Crystal record: Dy2Fe2Zn (Fdd2)

The starting structure is that of Ca2Pd2Ge (Fdd2), with Ca replaced by Dy, Pd replaced by Fe, and Ge replaced by Zn.

VASP relaxed the atoms and the lattice in PBE, with PBE PAW potentials (Fe_pv, Zn, Dy_3), a 520 eV cutoff, Gaussian smearing of 0.1 eV and 6×6×6 k-points along the computed cell's own vectors. The spins are collinear and spin–orbit coupling is left out, so no moment has an orbital part. An atom's moment is the part within a sphere round it, so the atoms' moments needn't add up to the cell's. In a test, such moments on V to Ni lay typically 0.2 to 0.4 μB from measured ordered moments. In a test, a search of spin orders like the one below ended with antiparallel spins for three in four known antiferromagnets, and with parallel ones for seven in eight ferromagnets.

Computing times, on virtual CPUs of a shared Intel Xeon server
Method | k-points | Work | Runs | Total CPU time
PBE (VASP) | 6×6×6 | 1 cell of 10 atoms, relaxed | 6 | 5.5 h
A total includes any relaxation, mostly from another method's geometry, and further runs for band edges, spin states, other properties or references, whose cells and meshes can differ.

The 4f electrons of Dy are frozen in the core, as in Dy³⁺, so no computed moment includes theirs. By Hund's rules the free ion has 10 μB, from spin and orbit together, and a crystal's field can lower that. The PBE formation energy is against the pure elements, each relaxed by the same method, and has no fitted corrections. In a test on known compounds, such values lay typically 0.05 eV per atom from measured enthalpies, and over 0.18 in one case of ten. It doesn't show whether the crystal is stable against other compounds.

The crystal is orthorhombic (Fdd2). Its 10-atom cell in POSCAR format:
Dy2Fe2Zn
1.0
0 0 5.4726
-4.6102 0 -2.7363
0 -7.5227 -2.7363
Fe Zn Dy
4 2 4
Direct
0.3097 0.6506 0.2514
0.4076 0.3494 0.7486
0.4091 0.8494 0.7514
0.8082 0.1506 0.2486
0.0787 0.5 0.5
0.3287 0 0
0.7305 0.6567 0.1011
0.9727 0.3433 0.8989
0.8238 0.8433 0.6011
0.3794 0.1567 0.3989

Spin moments in μB, without the 4f electrons of Dy, in the same order of atoms:
PBE: 1.87 1.87 1.87 1.87 −0.03 −0.03 −0.31 −0.31 −0.31 −0.31

Net spin moment of the 10-atom cell, without the 4f electrons of Dy: PBE gives 5.90 μB
Formation energy: PBE gives −0.033 eV/atom
Volume: PBE gives 18.98 Å³ per atom

In PBE the state given has parallel spins, and no gap or one of under 0.1 eV. Its spins started with sizes of 3 μB on Fe. The crystal was first relaxed from a start with parallel spins, and two other patterns of signs were then tried at that geometry. The first state is the one given. The nearest other had antiparallel spins that cancel, and lay within 1 meV per atom of Fe of it, above or below. So small a difference leaves the true order open. The relaxation kept the symmetry of the atoms and their starting spins. Any distortions of under 0.02 Å were then averaged out.